Relaxed structures: Ga2AlBN4

In Ga2AlBN4, every Ga atom was replaced by Sc, Y or In. Each began in the structure of Ga2AlBN4, and the atoms and the lattice relaxed within its symmetry.

Ga2AlBN4 (Cm), unstable to distortion according to a learned potential, relaxed in PBE (VASP):
{"group": "Cm", "cell": {"a": 11.079, "b": 3.046, "c": 5.286, "beta": 116.95}, "sites": [["Al", "2a", 0.011, 0.5, 0.8465], ["B", "2a", 0.2427, 0, 0.8926], ["Ga", "2a", 0.2501, 0.5, 0.4259], ["Ga", "2a", 0.4899, 0.5, 0.323], ["N", "2a", 0.0595, 0.5, 0.2257], ["N", "2a", 0.0801, 0, 0.7452], ["N", "2a", 0.2928, 0.5, 0.0936], ["N", "2a", 0.314, 0, 0.6876]]}

Sc2AlBN4 (Cm), unstable to distortion according to a learned potential, relaxed in PBE (VASP):
{"group": "Cm", "cell": {"a": 10.829, "b": 3.264, "c": 6.044, "beta": 121.32}, "sites": [["Al", "2a", 0.4246, 0, 0.7617], ["B", "2a", 0.2793, 0.5, 0.4174], ["N", "2a", 0.2252, 0, 0.5169], ["N", "2a", 0.2381, 0.5, 0.1456], ["N", "2a", 0.4346, 0, 0.0697], ["N", "2a", 0.4545, 0.5, 0.6304], ["Sc", "2a", 0.2112, 0, 0.9198], ["Sc", "2a", 0.4925, 0.5, 0.2985]]}

Sc2AlBN4 (Cm), held on the lattice of Ga2AlBN4, relaxed in PBE (VASP):
{"group": "Cm", "cell": {"a": 11.079, "b": 3.046, "c": 5.286, "beta": 116.95}, "sites": [["Al", "2a", 0.0498, 0.5, 0.8753], ["B", "2a", 0.2287, 0, 0.8818], ["N", "2a", 0.0637, 0, 0.6958], ["N", "2a", 0.0752, 0.5, 0.244], ["N", "2a", 0.2532, 0.5, 0.0629], ["N", "2a", 0.3362, 0, 0.7715], ["Sc", "2a", 0.2709, 0.5, 0.4844], ["Sc", "2a", 0.4623, 0.5, 0.2244]]}
